Relaxed structures: Ni3Ga2Sb2

Films of Ni3Ga2Sb2 with (110) faces were cut to different thicknesses. Each has the bulk's composition, and bare surfaces. Indices refer to the conventional cell of the ordered crystal (C2/m). The in-plane lattice was held at the bulk's, and all atoms relaxed.

The (110) surface of Ni3Ga2Sb2 (C2/m), 3.6 Å film, relaxed in PBE (VASP):
7
Lattice="5.6983 -0.0016 0 -2.6256 5.869 0 0 0 15.8936" pbc="T T F"
Sb -1.152 3.185 6.498
Ga -0.668 5.831 7.688
Ni 0.013 1.37 7.822
Ni 3.073 4.61 7.947
Ni 3.061 1.983 8.072
Ga 1.116 3.391 8.205
Sb 4.225 0.168 9.396

The (110) surface of Ni3Ga2Sb2 (C2/m), 7.3 Å film, relaxed in PBE (VASP):
14
Lattice="5.6983 -0.0016 0 -2.6256 5.869 0 0 0 19.5236" pbc="T T F"
Ga 1.355 0.156 6.801
Sb -0.726 2.954 7.219
Ni 2.564 2.062 7.447
Ni 3.087 4.474 7.961
Sb 3.848 0.176 8.462
Ni 0.448 1.268 8.896
Ga 1.937 3.026 9.549
Ga -1.488 4.94 9.975
Ni 2.626 0.828 10.628
Sb -0.774 1.921 11.062
Ni 3.06 3.49 11.563
Ni 0.51 0.034 12.077
Sb 1.174 5.011 12.304
Ga 1.719 1.94 12.723

The (110) surface of Ni3Ga2Sb2 (C2/m), 10.9 Å film, relaxed in PBE (VASP):
21
Lattice="5.6983 -0.0016 0 -2.6256 5.869 0 0 0 23.1536" pbc="T T F"
Ga 1.373 0.063 6.796
Sb -0.777 2.911 7.138
Ni 2.561 2.013 7.379
Ni 3.097 4.448 8.035
Sb 3.811 0.137 8.512
Ni 0.432 1.207 8.815
Ga 1.986 2.911 9.497
Ga -1.609 4.984 10.115
Ni 2.593 0.81 10.726
Sb -0.684 1.852 11.032
Ni 3.073 3.353 11.577
Sb 1.132 4.856 12.122
Ni 0.481 0.03 12.428
Ga 2.057 1.724 13.039
Ga -1.538 3.797 13.656
Ni 0.016 5.501 14.339
Sb 4.962 0.7 14.641
Ni 3.05 2.259 15.119
Ni 3.586 4.694 15.775
Sb 1.226 3.797 16.015
Ga 1.702 0.776 16.358
